Monoclinic Pt2PdNiSi4 from first principles

The starting structure is that of PtSi (Pnma), with 1/4 of the Pt replaced by Pd and 1/4 of the Pt replaced by Ni in one ordered arrangement.

Method
The geometry is from PBEsol (420 eV cutoff) under symmetry constraints. Values from the machine-learned potential MACE-MPA-0 follow a separate relaxation.

Computing times, on virtual CPUs of a shared Intel Xeon (Granite Rapids) server
Method | k-points | One run
PBEsol | 6×10×6 | 2.8 min on 1 CPU
r2SCAN | 6×10×6 | 4.9 min on 2 CPUs
MACE-MPA-0 | n/a | under 1 s on 1 CPU
One run is the wall time to compute the 8-atom cell from scratch, at fixed geometry with those k-points, plus any analysis of its bands, orbitals and charges, which differs between methods.

The density of states is a broadened average over interpolated bands, and can be 20% or more from the value at the Fermi level itself. The properties listed below are for a state with no moment on Ni.

Structure
The crystal is monoclinic (Pm). Its primitive cell in fractional coordinates:
a, b, c = 5.453, 3.495, 5.901 Å; α, β, γ = 90°, 89.87°, 90°
Si 0.6694 0 0.0685
Si 0.3328 0.5 0.9071
Si 0.1839 0 0.4254
Si 0.8095 0.5 0.5891
Ni 0.5035 0 0.6936
Pd 0.4961 0.5 0.3181
Pt 0.0055 0 0.8044
Pt 0.9993 0.5 0.1938

Properties
Property | PBEsol | MACE-MPA-0
Formation energy (eV/atom) | −0.672 | −0.608
Volume per atom (Å³) | 14.06 | 14.36
Bulk modulus (GPa) | n/a | 171
Density of states at E_F (states/eV per atom) | 0.26 | n/a

It has no band gap in PBEsol.

Stability
At 0 K, MACE-MPA-0 finds no imaginary vibration in a supercell of 32 atoms.